Relaxed structures: CuNi2O3

In CuNi2O3, every Ni atom was replaced by Mn, Co or Pt. Each began in the structure of CuNi2O3, and the atoms and the lattice relaxed within its symmetry.

CuPt2O3 (I4/mmm), held on the lattice of CuNi2O3, relaxed in PBE (VASP):
{"group": "I4/mmm", "cell": {"a": 2.93, "c": 13.202}, "sites": [["Cu", "2b", 0, 0, 0.5], ["O", "2a", 0, 0, 0], ["O", "4e", 0, 0, 0.3075], ["Pt", "4e", 0, 0, 0.1535]]}
